Relaxed structures: Ga2AlNAs2

In Ga2AlNAs2, a fraction x of the Al atoms was replaced by In. Every composition used one cell of 12 atoms with 2 of these sites, and the atoms and the lattice relaxed.

Ga2AlNAs2 (Cm), relaxed in HSE06 (our DFT code):
{"group": "Cm", "cell": {"a": 12.372, "b": 3.738, "c": 5.205, "beta": 114.57}, "sites": [["Al", "2a", 0.3054, 0, 0.3425], ["As", "2a", 0.0019, 0.5, 0.7465], ["As", "2a", 0.3309, 0.5, 0.0798], ["Ga", "2a", 0.0256, 0, 0.0579], ["Ga", "2a", 0.1677, 0.5, 0.6097], ["N", "2a", 0.1686, 0, 0.4136]]}

Ga2AlNAs2 (Cm), relaxed in HSE12 (our DFT code):
{"group": "Cm", "cell": {"a": 12.348, "b": 3.728, "c": 5.195, "beta": 114.58}, "sites": [["Al", "2a", 0.3054, 0, 0.3427], ["As", "2a", 0.002, 0.5, 0.7467], ["As", "2a", 0.3308, 0.5, 0.0795], ["Ga", "2a", 0.0256, 0, 0.0579], ["Ga", "2a", 0.1677, 0.5, 0.6097], ["N", "2a", 0.1686, 0, 0.4136]]}

Ga4AlInN2As4 (P1), relaxed in PBEsol (our DFT code):
12
Lattice="2.2583 3.7615 -4.7609 2.2609 -3.7684 -4.7652 -6.3137 1.8846 -0.0451" pbc="T T T"
Ga 1.524 1.885 -7.671
N 1.07 0.026 -6.751
Al -0.794 0.007 -6.435
As -1.774 -1.765 -5.105
As -1.805 1.765 -5.084
Ga 2.034 0.011 -5.04
As 1.564 -1.906 -3.668
As -4.626 3.783 -3.598
Ga -0.685 1.849 -2.908
N -1.028 -0.017 -2.025
In -3.165 -0.003 -1.655
Ga -0.156 -0.013 -0.299

Ga4AlInN2As4 (P1), relaxed in SOGGA11 (VASP):
12
Lattice="2.258 3.7733 -4.727 2.2529 -3.7806 -4.7351 -6.3487 1.8841 -0.0668" pbc="T T T"
Ga 1.492 1.895 -7.603
N 1.054 0.019 -6.738
Al -0.795 0.015 -6.405
As -1.819 -1.745 -5.08
Ga 2.015 -0.008 -5.021
As -1.836 1.762 -5.048
As 1.537 -1.942 -3.647
As -4.66 3.77 -3.573
Ga -0.704 1.887 -2.855
N -1.022 -0.012 -2.053
In -3.16 0.008 -1.665
Ga -0.165 -0.044 -0.325

Ga4AlInN2As4 (P1), relaxed in HSE06 (our DFT code):
12
Lattice="2.2617 3.7736 -4.7703 2.2663 -3.7849 -4.7771 -6.3242 1.8934 -0.0434" pbc="T T T"
Ga 1.526 1.888 -7.688
N 1.063 0.032 -6.756
Al -0.796 0.007 -6.441
As -1.77 -1.776 -5.121
Ga 2.037 0.008 -5.05
As -1.8 1.777 -5.102
As 1.566 -1.913 -3.678
As -4.628 3.797 -3.604
Ga -0.68 1.834 -2.924
N -1.036 -0.019 -2.022
In -3.173 0.001 -1.66
Ga -0.155 -0.009 -0.297

Ga4AlInN2As4 (P1), relaxed in HSE12 (our DFT code):
12
Lattice="2.2567 3.7646 -4.7591 2.2611 -3.7754 -4.7657 -6.3102 1.8886 -0.0435" pbc="T T T"
Ga 1.522 1.884 -7.67
N 1.061 0.032 -6.739
Al -0.795 0.007 -6.425
As -1.766 -1.773 -5.108
As -1.795 1.774 -5.09
Ga 2.034 0.008 -5.038
As 1.562 -1.908 -3.669
As -4.619 3.787 -3.597
Ga -0.678 1.829 -2.918
N -1.035 -0.018 -2.017
In -3.166 0.001 -1.658
Ga -0.155 -0.009 -0.296

Ga2InNAs2 (Cm), relaxed in HSE06 (our DFT code):
{"group": "Cm", "cell": {"a": 12.774, "b": 3.804, "c": 5.372, "beta": 113.91}, "sites": [["As", "2a", 0.1674, 0, 0.3828], ["As", "2a", 0.4881, 0, 0.7452], ["Ga", "2a", 0.3378, 0, 0.2826], ["Ga", "2a", 0.4741, 0.5, 0.0096], ["In", "2a", 0.1899, 0.5, 0.7243], ["N", "2a", 0.3426, 0.5, 0.1054]]}
